Monoclinic PbSi4CGe4 from first principles

This crystal was derived from SnSi4CGe4 (Cm; itself made from SiGe by substitution) by replacing Sn by Pb.

Method
We optimised the atoms and lattice with plane-wave PBEsol in GPAW, keeping the symmetry. For comparison we relaxed it with the machine-learned potential PET-MAD-S 1.6.

Computing times, on virtual CPUs of a shared Intel Xeon server
Method | k-points | One run
PBEsol (GPAW) | 8×8×8 | 7.7 min on 8 CPUs
SCAN (VASP) | 8×8×8 | not given
PET-MAD-S 1.6 | n/a | under 1 s on 1 CPU
One run is the wall time to compute the 10-atom cell from scratch, at fixed geometry with those k-points, plus any analysis of its bands, orbitals and charges, which differs between methods.

The formation energy's elemental references include diamond-cubic C. The density of states is a broadened average over interpolated bands, and can be 20% or more from the value at the Fermi level itself.

Properties
Property | Method and value
Formation energy (eV/atom) | PBEsol gives 0.270, PET-MAD-S 1.6 gives 0.270
Volume per atom (Å³) | PBEsol gives 20.13, PET-MAD-S 1.6 gives 20.16
Bulk modulus (GPa) | PET-MAD-S 1.6 gives 83
Density of states at E_F (states/eV per atom) | PBEsol gives 0.08

It has no band gap in PBEsol. With 11×11×11 k-points in place of 8×8×8, PBEsol gives a density of states at E_F of 0.12 states/eV per atom. The tight-binding model GFN1-xTB has no result, as it failed a test of convergence.

Stability
At 0 K, PET-MAD-S 1.6 finds no imaginary vibration in a supercell of 40 atoms. In PBEsol it is unstable against its elements.

Structure
The crystal is monoclinic (Cm). Its primitive cell in extended XYZ format, in Å:
10
Lattice="1.0713 -3.6289 0 5.6624 3.6442 0.0131 1.2108 2.33 8.2359" pbc="T T T"
C 7.131 4.078 7.053
Si 2.257 -1.306 7.874
Si 2.148 0.634 5.283
Si 5.651 1.668 3.102
Si 3.291 -1.001 1.841
Ge 4.452 1.314 5.12
Ge 2.153 -1.337 3.933
Ge 5.603 -0.318 1.789
Ge 2.098 0.619 0.59
Pb 4.897 3.418 6.716